Computed properties of FrRbK2OBr2 (I4mm)

This crystal was built from CsRbK2OI2 (I4mm) by replacing Cs by Fr, then replacing I by Br.

Our DFT code relaxed the cell in r2SCAN, with our DFT code's soft PAW datasets, plane waves to 500 eV, Gaussian smearing of 0.02 eV. A copy was also relaxed with the hybrid HSE06 (VASP) and PBEsol (our DFT code).

Computing times, on virtual CPUs of a shared AMD EPYC server
Method | k-points | One run
r2SCAN (our DFT code) | 5×5×5 | 58 s on 1 CPU
PBEsol (our DFT code) | 5×5×5 | 36 s on 1 CPU
r2SCAN+D3(BJ)-ATM (our DFT code) | 5×5×5 | 41 s on 1 CPU
SCAN+rVV10 (VASP) | 5×5×5 | not given
DSH (VASP) | 3×3×3 | not given
HSE06 (VASP) | 3×3×3 | not given
One run is the wall time to compute the 7-atom cell from scratch, at fixed geometry with those k-points, plus any analysis of its bands, orbitals and charges, which differs between methods. One run of DSH (VASP) leaves out the run for its permittivity. Semilocal runs correct the energies, forces and stresses of HSE06 (VASP) for a coarse k-mesh, and a single run's time leaves them out.

The formation energy's elemental references include the Br2 molecule. The HSE06 k-mesh is coarse, which can put its gap about 0.05 eV off.

The crystal is tetragonal (I4mm). Its primitive cell in extended XYZ format, in Å:
7
Lattice="0 -5.2682 0 -5.2682 0 0 2.6341 -2.6341 -8.9196" pbc="T T T"
O -2.634 -2.634 -6.18
K -2.634 -5.268 -6.207
K 0 -2.634 -6.207
Rb -2.634 -2.634 -3.518
Br 0 -5.268 -8.611
Br 0 -5.268 -3.931
Fr 0 -5.268 -0.094

Fr has 5 Br at 3.75 to 3.84 and 1 O at 2.83 Å; K has 4 Br at 3.48 to 3.57 and 2 O at 2.63 Å; Rb has 5 Br at 3.75 to 3.83 and 1 O at 2.66 Å.

At 0 K, r2SCAN finds no imaginary vibration at the zone centre.

Property | r2SCAN | HSE06 | PBEsol
Band gap (eV) | 1.36 | 2.16 | 1.02
Formation energy (eV/atom) | −1.690 | −1.533 | −1.523
Volume per atom (Å³) | 35.36 | 36.05 | 34.31
Mean static permittivity | 7.2 | n/a | n/a
Bulk modulus (GPa) | n/a | n/a | 15
Harmonic-mean electron mass (m_e) | 0.372 | 0.373 | 0.334

In r2SCAN the gap is direct; the valence edge is mainly O p. The hybrid DSH in the program VASP disagrees on the band gap, giving 4.22 eV.